Relaxed structures: Ti2Sn

Hydrostatic pressure was applied to Ti2Sn. The atoms and the lattice relaxed at each pressure.

Ti2Sn (P63/mmc), at 2.5 GPa, relaxed in PBEsol (GPAW):
{"group": "P6_3/mmc", "cell": {"a": 4.661, "c": 5.524}, "sites": [["Sn", "2c", "1/3", "2/3", 0.25], ["Ti", "2a", 0, 0, 0], ["Ti", "2d", "1/3", "2/3", 0.75]]}

Ti2Sn (P63/mmc), at 5 GPa, relaxed in PBEsol (GPAW):
{"group": "P6_3/mmc", "cell": {"a": 4.634, "c": 5.49}, "sites": [["Sn", "2c", "1/3", "2/3", 0.25], ["Ti", "2a", 0, 0, 0], ["Ti", "2d", "1/3", "2/3", 0.75]]}

Ti2Sn (P63/mmc), at 7.5 GPa, relaxed in PBEsol (GPAW):
{"group": "P6_3/mmc", "cell": {"a": 4.61, "c": 5.459}, "sites": [["Sn", "2c", "1/3", "2/3", 0.25], ["Ti", "2a", 0, 0, 0], ["Ti", "2d", "1/3", "2/3", 0.75]]}

Ti2Sn (P63/mmc), at 10 GPa, relaxed in PBEsol (GPAW):
{"group": "P6_3/mmc", "cell": {"a": 4.587, "c": 5.429}, "sites": [["Sn", "2c", "1/3", "2/3", 0.25], ["Ti", "2a", 0, 0, 0], ["Ti", "2d", "1/3", "2/3", 0.75]]}
